Crystal record: NaAgTe2O7 (Imma)

NaAgTe2O7 was built from Ag2Te2O7 (Imma) by replacing 50% of the Ag by Na in an ordered pattern.

r2SCAN: meta-GGA DFT (VASP), gave the structure
PBEsol: plane-wave DFT (VASP), relaxed for itself
SevenNet-0: machine-learned potential, relaxed for itself

Computing times, on virtual CPUs of a shared Intel Xeon server
Method | k-points | One run
r2SCAN (VASP) | 6×6×6 | not given
r2SCAN (GPAW) | 6×6×6 | 25 min on 8 CPUs
PBEsol (VASP) | 6×6×6 | not given
HSE06 (VASP) | 6×6×6 | not given
SevenNet-0 | n/a | 1 s on 1 CPU
One run is the wall time to compute the 22-atom cell from scratch, at fixed geometry with those k-points, plus any analysis of its bands, orbitals and charges, which differs between methods. HSE06 (VASP) takes its exact exchange from every second k-point along each axis.

The density of states is a broadened average over interpolated bands, and can be 20% or more from the value at the Fermi level itself.

The crystal is orthorhombic (Imma). Its primitive cell in fractional coordinates:
a, b, c = 7.268, 7.268, 7.268 Å; α, β, γ = 120.35°, 92.22°, 117.13°
O 0.0891 0.8391 0.25
O 0.9109 0.1609 0.75
O 0.3682 0.284 0.0842
O 0.6318 0.716 0.9158
O 0.6998 0.284 0.4158
O 0.3002 0.716 0.5842
O 0.6922 0.7803 0.3254
O 0.3078 0.2197 0.6746
O 0.9549 0.3669 0.1746
O 0.0451 0.6331 0.8254
O 0.3078 0.6331 0.088
O 0.6922 0.3669 0.912
O 0.0451 0.2197 0.412
O 0.9549 0.7803 0.588
Na 0 0 0
Na 0.5 0 0.5
Ag 0.5 0.5 0.5
Ag 0.5 0 0
Te 0.5 0.5 0
Te 0 0.5 0.5
Te 0 0 0.5
Te 0 0.5 0

Method | Formation energy (eV/atom) | Volume per atom (Å³) | Bulk modulus (GPa) | Density of states within 0.4 eV of E_F (states/eV per atom)
r2SCAN | −1.150 | 12.55 | n/a | 0.19
PBEsol | −1.048 | 12.80 | n/a | 0.18
SevenNet-0 | −1.011 | 13.22 | 95 | n/a

It has no band gap in r2SCAN, and the states at the Fermi level are mainly Ag d and O p.

At 0 K, SevenNet-0 finds no imaginary vibration at the zone centre. Its r2SCAN energy of mixing from Ag2Te2O7 and Na2Te2O7 in the Imma structure is −6 meV/atom.